Relaxed structures: Co3PtCu4

In Co3PtCu4, every Co atom was replaced by Al, Ni or Rh. Each began in the structure of Co3PtCu4, and the atoms and the lattice relaxed within its symmetry.

Al3PtCu4 (P2/m), relaxed in PBEsol (VASP):
{"group": "P2/m", "cell": {"a": 5.292, "b": 2.871, "c": 6.863, "beta": 92.76}, "sites": [["Al", "1d", 0.5, 0, 0], ["Al", "2n", 0.2292, 0.5, 0.2693], ["Cu", "1c", 0, 0, 0.5], ["Cu", "1g", 0.5, 0, 0.5], ["Cu", "2n", 0.2714, 0.5, 0.7379], ["Pt", "1a", 0, 0, 0]]}

Ni3PtCu4 (P2/m), spin-polarized, relaxed in PBEsol (VASP):
{"group": "P2/m", "cell": {"a": 5.085, "b": 2.578, "c": 7.012, "beta": 90.16}, "sites": [["Cu", "1c", 0, 0, 0.5], ["Cu", "1g", 0.5, 0, 0.5], ["Cu", "2n", 0.2589, 0.5, 0.7426], ["Ni", "1d", 0.5, 0, 0], ["Ni", "2n", 0.2549, 0.5, 0.2538], ["Pt", "1a", 0, 0, 0]]}

Rh3PtCu4 (P2/m), relaxed in PBEsol (VASP):
{"group": "P2/m", "cell": {"a": 5.291, "b": 2.663, "c": 7.251, "beta": 90.19}, "sites": [["Cu", "1c", 0, 0, 0.5], ["Cu", "1g", 0.5, 0, 0.5], ["Cu", "2n", 0.2498, 0.5, 0.2633], ["Pt", "1a", 0, 0, 0], ["Rh", "1d", 0.5, 0, 0], ["Rh", "2n", 0.2539, 0.5, 0.7417]]}

Rh3PtCu4 (P2/m), held on the lattice of Co3PtCu4, relaxed in r2SCAN (VASP):
{"group": "P2/m", "cell": {"a": 5.283, "b": 2.621, "c": 6.919, "beta": 90.86}, "sites": [["Cu", "1c", 0, 0, 0.5], ["Cu", "1g", 0.5, 0, 0.5], ["Cu", "2n", 0.2503, 0.5, 0.2674], ["Pt", "1a", 0, 0, 0], ["Rh", "1d", 0.5, 0, 0], ["Rh", "2n", 0.254, 0.5, 0.7371]]}

Rh3PtCu4 (P2/m), held on the lattice of Co3PtCu4, relaxed in PBEsol (VASP):
{"group": "P2/m", "cell": {"a": 5.161, "b": 2.574, "c": 6.977, "beta": 90.52}, "sites": [["Cu", "1c", 0, 0, 0.5], ["Cu", "1g", 0.5, 0, 0.5], ["Cu", "2n", 0.2502, 0.5, 0.2665], ["Pt", "1a", 0, 0, 0], ["Rh", "1d", 0.5, 0, 0], ["Rh", "2n", 0.2536, 0.5, 0.7381]]}
